Relaxed structures: W4S3Se5

A uniaxial stress strained W4S3Se5 along [0001]. Positive strain is tensile. The atoms and the rest of the lattice relaxed, so that the only stress is the imposed one.

W4S3Se5 (P3m1), relaxed in r2SCAN+rVV10 (VASP):
{"group": "P3m1", "cell": {"a": 3.254, "c": 25.845}, "sites": [["S", "1a", 0, 0, 0.8183], ["S", "1a", 0, 0, 0.9373], ["S", "1b", "1/3", "2/3", 0.0573], ["Se", "1a", 0, 0, 0.3083], ["Se", "1a", 0, 0, 0.4388], ["Se", "1b", "1/3", "2/3", 0.182], ["Se", "1b", "1/3", "2/3", 0.5649], ["Se", "1b", "1/3", "2/3", 0.6954], ["W", "1a", 0, 0, 0.1163], ["W", "1a", 0, 0, 0.6301], ["W", "1b", "1/3", "2/3", 0.3735], ["W", "1b", "1/3", "2/3", 0.8778]]}

W4S3Se5 (P3m1), +0.75% uniaxial strain along [0001], relaxed in r2SCAN+D3(BJ) (VASP):
{"group": "P3m1", "cell": {"a": 3.247, "c": 25.853}, "sites": [["S", "1a", 0, 0, 0.8183], ["S", "1a", 0, 0, 0.9372], ["S", "1b", "1/3", "2/3", 0.0576], ["Se", "1a", 0, 0, 0.3084], ["Se", "1a", 0, 0, 0.4388], ["Se", "1b", "1/3", "2/3", 0.1821], ["Se", "1b", "1/3", "2/3", 0.5647], ["Se", "1b", "1/3", "2/3", 0.6951], ["W", "1a", 0, 0, 0.1165], ["W", "1a", 0, 0, 0.6299], ["W", "1b", "1/3", "2/3", 0.3736], ["W", "1b", "1/3", "2/3", 0.8778]]}

W4S3Se5 (P3m1), +0.75% uniaxial strain along [0001], relaxed in rev-vdW-DF2 (VASP):
{"group": "P3m1", "cell": {"a": 3.25, "c": 25.879}, "sites": [["S", "1a", 0, 0, 0.8178], ["S", "1a", 0, 0, 0.9377], ["S", "1b", "1/3", "2/3", 0.0569], ["Se", "1a", 0, 0, 0.3075], ["Se", "1a", 0, 0, 0.4395], ["Se", "1b", "1/3", "2/3", 0.1827], ["Se", "1b", "1/3", "2/3", 0.5641], ["Se", "1b", "1/3", "2/3", 0.6961], ["W", "1a", 0, 0, 0.1163], ["W", "1a", 0, 0, 0.63], ["W", "1b", "1/3", "2/3", 0.3735], ["W", "1b", "1/3", "2/3", 0.8778]]}

W4S3Se5 (P3m1), +0.75% uniaxial strain along [0001], relaxed in r2SCAN+rVV10 (VASP):
{"group": "P3m1", "cell": {"a": 3.253, "c": 26.038}, "sites": [["S", "1a", 0, 0, 0.8187], ["S", "1a", 0, 0, 0.9369], ["S", "1b", "1/3", "2/3", 0.0578], ["Se", "1a", 0, 0, 0.3087], ["Se", "1a", 0, 0, 0.4384], ["Se", "1b", "1/3", "2/3", 0.1816], ["Se", "1b", "1/3", "2/3", 0.5652], ["Se", "1b", "1/3", "2/3", 0.6949], ["W", "1a", 0, 0, 0.1164], ["W", "1a", 0, 0, 0.6301], ["W", "1b", "1/3", "2/3", 0.3735], ["W", "1b", "1/3", "2/3", 0.8778]]}

W4S3Se5 (P3m1), +1.5% uniaxial strain along [0001], relaxed in r2SCAN+D3(BJ) (VASP):
{"group": "P3m1", "cell": {"a": 3.246, "c": 26.046}, "sites": [["S", "1a", 0, 0, 0.8187], ["S", "1a", 0, 0, 0.9368], ["S", "1b", "1/3", "2/3", 0.0581], ["Se", "1a", 0, 0, 0.3088], ["Se", "1a", 0, 0, 0.4384], ["Se", "1b", "1/3", "2/3", 0.1818], ["Se", "1b", "1/3", "2/3", 0.5651], ["Se", "1b", "1/3", "2/3", 0.6946], ["W", "1a", 0, 0, 0.1166], ["W", "1a", 0, 0, 0.6298], ["W", "1b", "1/3", "2/3", 0.3736], ["W", "1b", "1/3", "2/3", 0.8777]]}

W4S3Se5 (P3m1), +1.5% uniaxial strain along [0001], relaxed in rev-vdW-DF2 (VASP):
{"group": "P3m1", "cell": {"a": 3.249, "c": 26.071}, "sites": [["S", "1a", 0, 0, 0.8182], ["S", "1a", 0, 0, 0.9373], ["S", "1b", "1/3", "2/3", 0.0574], ["Se", "1a", 0, 0, 0.308], ["Se", "1a", 0, 0, 0.4391], ["Se", "1b", "1/3", "2/3", 0.1824], ["Se", "1b", "1/3", "2/3", 0.5644], ["Se", "1b", "1/3", "2/3", 0.6955], ["W", "1a", 0, 0, 0.1164], ["W", "1a", 0, 0, 0.63], ["W", "1b", "1/3", "2/3", 0.3735], ["W", "1b", "1/3", "2/3", 0.8778]]}

W4S3Se5 (P3m1), +2.25% uniaxial strain along [0001], relaxed in r2SCAN+D3(BJ) (VASP):
{"group": "P3m1", "cell": {"a": 3.246, "c": 26.238}, "sites": [["S", "1a", 0, 0, 0.8191], ["S", "1a", 0, 0, 0.9363], ["S", "1b", "1/3", "2/3", 0.0586], ["Se", "1a", 0, 0, 0.3093], ["Se", "1a", 0, 0, 0.438], ["Se", "1b", "1/3", "2/3", 0.1814], ["Se", "1b", "1/3", "2/3", 0.5654], ["Se", "1b", "1/3", "2/3", 0.6941], ["W", "1a", 0, 0, 0.1167], ["W", "1a", 0, 0, 0.6298], ["W", "1b", "1/3", "2/3", 0.3736], ["W", "1b", "1/3", "2/3", 0.8777]]}

W4S3Se5 (P3m1), +2.25% uniaxial strain along [0001], relaxed in rev-vdW-DF2 (VASP):
{"group": "P3m1", "cell": {"a": 3.248, "c": 26.264}, "sites": [["S", "1a", 0, 0, 0.8186], ["S", "1a", 0, 0, 0.9369], ["S", "1b", "1/3", "2/3", 0.0579], ["Se", "1a", 0, 0, 0.3085], ["Se", "1a", 0, 0, 0.4387], ["Se", "1b", "1/3", "2/3", 0.1821], ["Se", "1b", "1/3", "2/3", 0.5647], ["Se", "1b", "1/3", "2/3", 0.695], ["W", "1a", 0, 0, 0.1166], ["W", "1a", 0, 0, 0.6298], ["W", "1b", "1/3", "2/3", 0.3736], ["W", "1b", "1/3", "2/3", 0.8777]]}

W4S3Se5 (P3m1), +2.25% uniaxial strain along [0001], other dimensions held, relaxed in r2SCAN+D3(BJ) (VASP):
{"group": "P3m1", "cell": {"a": 3.248, "c": 26.238}, "sites": [["S", "1a", 0, 0, 0.8191], ["S", "1a", 0, 0, 0.9363], ["S", "1b", "1/3", "2/3", 0.0587], ["Se", "1a", 0, 0, 0.3094], ["Se", "1a", 0, 0, 0.438], ["Se", "1b", "1/3", "2/3", 0.1815], ["Se", "1b", "1/3", "2/3", 0.5654], ["Se", "1b", "1/3", "2/3", 0.694], ["W", "1a", 0, 0, 0.1168], ["W", "1a", 0, 0, 0.6297], ["W", "1b", "1/3", "2/3", 0.3737], ["W", "1b", "1/3", "2/3", 0.8777]]}

W4S3Se5 (P3m1), +2.25% uniaxial strain along [0001], other dimensions held, relaxed in rev-vdW-DF2 (VASP):
{"group": "P3m1", "cell": {"a": 3.251, "c": 26.264}, "sites": [["S", "1a", 0, 0, 0.8186], ["S", "1a", 0, 0, 0.9368], ["S", "1b", "1/3", "2/3", 0.058], ["Se", "1a", 0, 0, 0.3085], ["Se", "1a", 0, 0, 0.4387], ["Se", "1b", "1/3", "2/3", 0.1821], ["Se", "1b", "1/3", "2/3", 0.5647], ["Se", "1b", "1/3", "2/3", 0.6949], ["W", "1a", 0, 0, 0.1166], ["W", "1a", 0, 0, 0.6298], ["W", "1b", "1/3", "2/3", 0.3736], ["W", "1b", "1/3", "2/3", 0.8777]]}
